Trigonal Cr11Mn4Ge5 from first principles

The starting structure is that of Mn4Co11Ge5 (R-3m), with Co replaced by Cr.

Method
VASP relaxed the atoms and the lattice in PBE, with PBE PAW potentials (Cr_pv, Mn_pv, Ge_d), a 520 eV cutoff, Gaussian smearing of 0.1 eV and 7×7×7 k-points along the computed cell's own vectors. The spins are collinear and spin–orbit coupling is left out, so no moment has an orbital part. An atom's moment is the part within a sphere round it, so the atoms' moments needn't add up to the cell's. In a test, such moments on V to Ni lay typically 0.2 to 0.4 μB from measured ordered moments.

Computing times, on virtual CPUs of a shared Intel Xeon server
Method | k-points | Work | Runs | Total CPU time
PBE (VASP) | 7×7×7 | 1 cell of 20 atoms, relaxed | 5 | 22 h
A total includes any relaxation, mostly from another method's geometry, and further runs for band edges, spin states, other properties or references, whose cells and meshes can differ.

The PBE formation energy is against the pure elements, each relaxed by the same method, and has no fitted corrections. In a test on known compounds, such values lay typically 0.05 eV per atom from measured enthalpies, and over 0.18 in one case of ten.

Structure
The crystal is trigonal (R-3m). Its 20-atom cell in extended XYZ format, in Å:
20
Lattice="4.1313 0 0 -2.0656 -3.5778 0 0 2.3852 -16.8834" pbc="T T T"
Cr 2.066 -1.193 -4.229
Cr 2.066 1.193 -10.968
Cr 0 0 -7.599
Cr 0 -2.385 -0.844
Cr 2.066 -1.193 -14.344
Cr 0 0 -2.54
Cr 2.066 -1.193 -9.284
Cr 0 -2.385 -5.915
Cr 2.066 1.193 -16.04
Cr 0 0 -12.654
Cr 0 0 0
Mn 2.066 1.193 -13.494
Mn 0 0 -10.128
Mn 2.066 -1.193 -6.756
Mn 0 -2.385 -3.389
Ge 0 0 -5.071
Ge 2.066 -1.193 -11.812
Ge 2.066 1.193 -8.442
Ge 2.066 -1.193 -1.721
Ge 0 0 -15.163

Spin moments in μB, in the same order of atoms:
PBE: 1.47 1.48 1.50 1.78 1.58 1.58 1.50 1.48 1.78 1.47 −1.41 1.25 1.20 1.20 1.25 −0.02 −0.02 −0.01 −0.02 −0.02

Results
Property | Method and value
Net spin moment of the 20-atom cell | PBE gives 19.93 μB
Formation energy | PBE gives 0.094 eV/atom
Volume | PBE gives 12.48 Å³ per atom

In PBE the state given has antiparallel spins that don't cancel, and no gap or one of under 0.1 eV. Its spins started with sizes of 3 μB on Cr and 4 μB on Mn. The crystal was relaxed from a start with parallel spins. No other order was tried, so the true one is left open. The relaxation kept the symmetry of the atoms and their starting spins. Any distortions of under 0.02 Å were then averaged out.

As the formation energy is positive, the crystal is unstable against its elements in this method.